Relaxed structures: Ta3MoAs4P4

One point defect at a time was put into Ta3MoAs4P4: As vacancy (site 2 of 4); Ta vacancy (next to 5 As, 3 P and 3 Ta). The perfect cell has 36 atoms. Its lattice was held, and the atoms relaxed.

Ta3MoAs4P4 (Cm), relaxed in r2SCAN:
{"group": "Cm", "cell": {"a": 9.075, "b": 3.362, "c": 13.283, "beta": 96.95}, "sites": [["As", "2a", 0.1191, 0, 0.2601], ["As", "2a", 0.1474, 0, 0.558], ["As", "2a", 0.349, 0.5, 0.4508], ["As", "2a", 0.3765, 0, 0.228], ["Mo", "2a", 0.4394, 0.5, 0.0909], ["P", "2a", 0.1339, 0.5, 0.7672], ["P", "2a", 0.147, 0.5, 0.0459], ["P", "2a", 0.357, 0, 0.9484], ["P", "2a", 0.3709, 0.5, 0.7408], ["Ta", "2a", 0.0555, 0.5, 0.4019], ["Ta", "2a", 0.0635, 0, 0.8993], ["Ta", "2a", 0.4408, 0, 0.6087]]}

Ta3MoAs4P4 (Cm), relaxed in PBEsol:
{"group": "Cm", "cell": {"a": 9.039, "b": 3.305, "c": 13.236, "beta": 97.1}, "sites": [["As", "2a", 0.1195, 0, 0.2597], ["As", "2a", 0.1484, 0, 0.5594], ["As", "2a", 0.3477, 0.5, 0.4498], ["As", "2a", 0.3773, 0, 0.2281], ["Mo", "2a", 0.4396, 0.5, 0.0907], ["P", "2a", 0.1322, 0.5, 0.7664], ["P", "2a", 0.1482, 0.5, 0.0476], ["P", "2a", 0.3555, 0, 0.9469], ["P", "2a", 0.3719, 0.5, 0.7414], ["Ta", "2a", 0.0555, 0.5, 0.4021], ["Ta", "2a", 0.0636, 0, 0.8998], ["Ta", "2a", 0.4405, 0, 0.6081]]}

A neutral As vacancy (site 2 of 4) in Ta3MoAs4P4 (Cm), 36-atom cell, relaxed in r2SCAN:
35
Lattice="4.5377 5.0423 -0.0068 -4.5377 5.0423 0.0068 -1.5877 0 13.188" pbc="T T T"
P 1.212 5.042 0.596
P 1.211 1.671 0.682
P 1.211 8.413 0.682
Ta -0.733 3.344 1.338
Ta 3.809 5.042 1.304
Ta -0.733 6.74 1.338
P -1.587 1.677 3.077
P -1.589 5.042 3.061
P -1.587 8.408 3.077
P 0.771 3.362 3.425
P -3.768 5.042 3.431
P 0.771 6.723 3.425
Ta -0.077 1.682 5.166
Ta -0.086 5.042 5.162
Ta -0.077 8.402 5.166
As 2.503 5.042 5.831
As -2.035 3.364 5.85
As -2.035 6.72 5.85
As -4.009 5.042 7.229
As 0.507 3.366 7.273
As 0.507 6.718 7.273
Ta -1.446 1.667 7.893
Ta -1.427 5.042 7.903
Ta -1.446 8.417 7.893
As 2.037 5.042 9.71
As -2.19 3.397 9.776
As -2.19 6.687 9.776
As -0.1 1.679 10.162
As -0.1 8.406 10.162
Mo -0.948 3.303 12.037
Mo -5.418 5.042 12.008
Mo -0.948 6.781 12.037
P -2.839 1.674 12.542
P -2.798 5.042 12.529
P -2.839 8.411 12.542

A neutral As vacancy (site 2 of 4) in Ta3MoAs4P4 (Cm), 36-atom cell, relaxed in PBEsol:
35
Lattice="4.5196 4.9582 -0.0127 -4.5196 4.9582 0.0127 -1.5986 0 13.1387" pbc="T T T"
P 1.224 4.958 0.613
P 1.224 1.647 0.686
P 1.224 8.269 0.686
Ta -0.725 3.288 1.322
Ta 3.798 4.958 1.288
Ta -0.725 6.629 1.322
P -1.572 1.65 3.073
P -1.573 4.958 3.059
P -1.572 8.267 3.073
P 0.756 3.306 3.401
P -3.764 4.958 3.414
P 0.756 6.61 3.401
Ta -0.092 4.958 5.15
Ta -0.083 1.654 5.152
Ta -0.083 8.262 5.152
As -2.042 3.31 5.818
As 2.477 4.958 5.79
As -2.042 6.606 5.818
As -3.992 4.958 7.224
As 0.507 3.306 7.258
As 0.507 6.611 7.258
Ta -1.452 1.64 7.862
Ta -1.424 4.958 7.886
Ta -1.452 8.277 7.862
As 1.978 4.958 9.687
As -2.205 3.344 9.75
As -2.205 6.573 9.75
As -0.126 1.643 10.122
As -0.126 8.274 10.122
Mo -0.954 3.259 11.984
Mo -5.41 4.958 11.972
Mo -0.954 6.658 11.984
P -2.853 1.644 12.475
P -2.82 4.958 12.468
P -2.853 8.272 12.475

A neutral Ta vacancy (next to 5 As, 3 P and 3 Ta) in Ta3MoAs4P4 (Cm), 36-atom cell, relaxed in r2SCAN:
35
Lattice="4.5377 5.0423 -0.0068 -4.5377 5.0423 0.0068 -1.5877 0 13.188" pbc="T T T"
P 1.21 1.687 0.696
P 1.214 5.042 0.684
P 1.21 8.398 0.696
Ta -0.737 3.383 1.35
Ta 3.781 5.042 1.308
Ta -0.737 6.701 1.35
P -1.623 1.675 3.072
P -1.616 5.042 3.054
P -1.623 8.41 3.072
P 0.74 3.29 3.426
P -3.809 5.042 3.387
P 0.74 6.794 3.426
Ta -0.082 1.66 5.163
Ta -0.082 8.425 5.163
As -1.998 3.379 5.804
As 2.414 5.042 5.84
As -1.998 6.706 5.804
As -4.036 5.042 7.231
As 0.534 3.335 7.265
As 0.534 6.75 7.265
Ta -1.4 5.042 7.823
Ta -1.456 1.667 7.916
Ta -1.456 8.418 7.916
As -2.252 3.377 9.74
As -2.252 6.708 9.74
As 2.288 5.042 9.774
As -0.092 1.679 10.18
As -0.096 5.042 10.173
As -0.092 8.406 10.18
Mo -0.899 3.375 11.992
Mo -5.42 5.042 12.014
Mo -0.899 6.709 11.992
P -2.833 1.687 12.571
P -2.842 5.042 12.574
P -2.833 8.397 12.571

A neutral Ta vacancy (next to 5 As, 3 P and 3 Ta) in Ta3MoAs4P4 (Cm), 36-atom cell, relaxed in PBEsol:
35
Lattice="4.5196 4.9582 -0.0127 -4.5196 4.9582 0.0127 -1.5986 0 13.1387" pbc="T T T"
P 1.213 1.661 0.721
P 1.22 4.958 0.7
P 1.213 8.255 0.721
Ta -0.735 3.324 1.349
Ta 3.769 4.958 1.293
Ta -0.735 6.593 1.349
P -1.611 1.641 3.07
P -1.591 4.958 3.081
P -1.611 8.275 3.07
P 0.714 3.3 3.433
P -3.806 4.958 3.373
P 0.714 6.616 3.433
Ta -0.085 1.627 5.146
Ta -0.085 8.29 5.146
As -1.989 3.353 5.735
As -1.989 6.563 5.735
As 2.38 4.958 5.782
As 0.534 3.291 7.229
As -4.019 4.958 7.221
As 0.534 6.625 7.229
Ta -1.405 4.958 7.797
Ta -1.459 1.646 7.873
Ta -1.459 8.271 7.873
As -2.258 3.321 9.71
As 2.267 4.958 9.729
As -2.258 6.595 9.71
As -0.114 1.653 10.139
As -0.113 4.958 10.137
As -0.114 8.264 10.139
Mo -0.914 3.318 11.955
Mo -5.42 4.958 11.979
Mo -0.914 6.598 11.955
P -2.85 1.659 12.508
P -2.862 4.958 12.521
P -2.85 8.257 12.508
